CoPtRh3Al3 (P4mm)

This crystal was modelled from CoPtNi3Al3 (P4mm; itself made from NiAl by substitution) by replacing Ni by Rh.

How was it computed?
r2SCAN: meta-GGA DFT (our DFT code), gave the structure
HSE06: hybrid DFT (our DFT code), relaxed for itself
PBEsol: plane-wave DFT (our DFT code), relaxed for itself
PBEsol+SOC: plane-wave DFT (VASP), at the r2SCAN geometry

Computing times, on virtual CPUs of a shared AMD EPYC server
Method | k-points | One run
r2SCAN (our DFT code) | 12×12×3 | 80 s on 1 CPU
PBEsol (our DFT code) | 12×12×3 | 39 s on 1 CPU
PBEsol+SOC (VASP) | 12×12×3 | not given
MS2 (VASP) | 12×12×3 | not given
MS-PBEl (VASP) | 12×12×3 | not given
HSE06 (our DFT code) | 10×10×3 | 2.6 min on 4 CPUs
PBEsol+DMFT (w2dynamics) | 14×14×4 | not given
One run is the wall time to compute the 8-atom cell from scratch, at fixed geometry with those k-points, plus any analysis of its bands, orbitals and charges, which differs between methods. DMFT's k-points and times are for primitive cells, which can have fewer atoms, and one run covers its bands and all the iterations of its loop.

The properties listed below are for a state with no moment on Co. HSE06 tends to make a metal's bands too wide and its moments too large, so a GGA is often nearer to measurement. The density of states is a broadened average over interpolated bands, and can be 20% or more from the value at the Fermi level itself.

Where are the atoms?
The crystal is tetragonal, P4mm (No. 99), with a = 2.877 Å, c = 12.675 Å. Its sites are Al 1b (1/2, 1/2, 0.3891), 1b (1/2, 1/2, 0.6340), 1b (1/2, 1/2, 0.8548); Co 1a (0, 0, 0.7418); Rh 1a (0, 0, 0.9685), 1a (0, 0, 0.2758), 1a (0, 0, 0.5140); Pt 1b (1/2, 1/2, 0.1221).

What does the calculation predict?
Property | r2SCAN | HSE06 | PBEsol | PBEsol+SOC
Formation energy (eV/atom) | −0.693 | −0.780 | −0.664 | n/a
Volume per atom (Å³) | 13.11 | 12.98 | 12.99 | n/a
Bulk modulus (GPa) | 217 | 219 | 221 | n/a
Density of states at E_F (states/eV per atom) | 0.63 | 0.37 | 0.76 | 0.71
Shear modulus (GPa) | 109 | 116 | 107 | n/a
Debye temperature from elasticity (K) | 461 | 474 | 456 | n/a
Highest phonon at Γ (cm⁻¹) | n/a | 431 | 405 | n/a

It has no band gap in r2SCAN, and the states at the Fermi level are mainly Rh d and Pt d. It has none in HSE06 either. Dynamical mean-field theory (PBEsol+DMFT in w2dynamics; U = 7.3 eV and J = 0.88 eV on Co d; U = 4.5 eV and J = 0.67 eV on Rh d) describes the paramagnet at 600 K. Such results depend on U and J. The paramagnet is a Fermi liquid. It has a mass enhancement of 1.2 and no large unscreened d moment.

What is known of its stability?
At 0 K, PBEsol finds no imaginary vibration at the zone centre.